Relaxed structures: In5P2AsSb2

In In5P2AsSb2, every Sb atom was replaced by N or Bi. Each began in the structure of In5P2AsSb2, and the atoms and the lattice relaxed within its symmetry.

In5P2AsN2 (Cm), relaxed in PBEsol:
{"group": "Cm", "cell": {"a": 20.488, "b": 3.913, "c": 5.523, "beta": 105.61}, "sites": [["As", "2a", 0.1985, 0.5, 0.9414], ["In", "2a", 0.0806, 0.5, 0.6], ["In", "2a", 0.2165, 0, 0.2572], ["In", "2a", 0.3032, 0.5, 0.7606], ["In", "2a", 0.3998, 0, 0.4348], ["In", "2a", 0.4999, 0.5, 0.9534], ["N", "2a", 0.3079, 0, 0.5643], ["N", "2a", 0.4926, 0, 0.7453], ["P", "2a", 0.0995, 0, 0.3419], ["P", "2a", 0.4016, 0.5, 0.1511]]}

In5P2AsBi2 (Cm), relaxed in PBEsol:
{"group": "Cm", "cell": {"a": 22.914, "b": 4.403, "c": 6.262, "beta": 105.82}, "sites": [["As", "2a", 0.2003, 0.5, 0.9466], ["Bi", "2a", 0.005, 0.5, 0.7528], ["Bi", "2a", 0.2942, 0, 0.5413], ["In", "2a", 0.1097, 0.5, 0.5793], ["In", "2a", 0.1865, 0, 0.1682], ["In", "2a", 0.3052, 0.5, 0.8385], ["In", "2a", 0.3996, 0, 0.3798], ["In", "2a", 0.499, 0.5, 0.0347], ["P", "2a", 0.0989, 0, 0.3482], ["P", "2a", 0.4016, 0.5, 0.1605]]}

In5P2AsBi2 (Cm), held on the lattice of In5P2AsSb2, relaxed in r2SCAN:
{"group": "Cm", "cell": {"a": 22.768, "b": 4.386, "c": 6.203, "beta": 105.8}, "sites": [["As", "2a", 0.2003, 0.5, 0.9471], ["Bi", "2a", 0.005, 0.5, 0.7529], ["Bi", "2a", 0.2942, 0, 0.5414], ["In", "2a", 0.1097, 0.5, 0.5793], ["In", "2a", 0.1867, 0, 0.1679], ["In", "2a", 0.305, 0.5, 0.8376], ["In", "2a", 0.3996, 0, 0.38], ["In", "2a", 0.4989, 0.5, 0.0339], ["P", "2a", 0.099, 0, 0.3488], ["P", "2a", 0.4016, 0.5, 0.1609]]}

In5P2AsBi2 (Cm), held on the lattice of In5P2AsSb2, relaxed in PBEsol:
{"group": "Cm", "cell": {"a": 22.655, "b": 4.363, "c": 6.173, "beta": 105.8}, "sites": [["As", "2a", 0.2009, 0.5, 0.947], ["Bi", "2a", 0.0057, 0.5, 0.7532], ["Bi", "2a", 0.2932, 0, 0.5399], ["In", "2a", 0.1105, 0.5, 0.5784], ["In", "2a", 0.1856, 0, 0.1649], ["In", "2a", 0.3058, 0.5, 0.8388], ["In", "2a", 0.3995, 0, 0.382], ["In", "2a", 0.4986, 0.5, 0.0342], ["P", "2a", 0.0985, 0, 0.3484], ["P", "2a", 0.4017, 0.5, 0.1632]]}
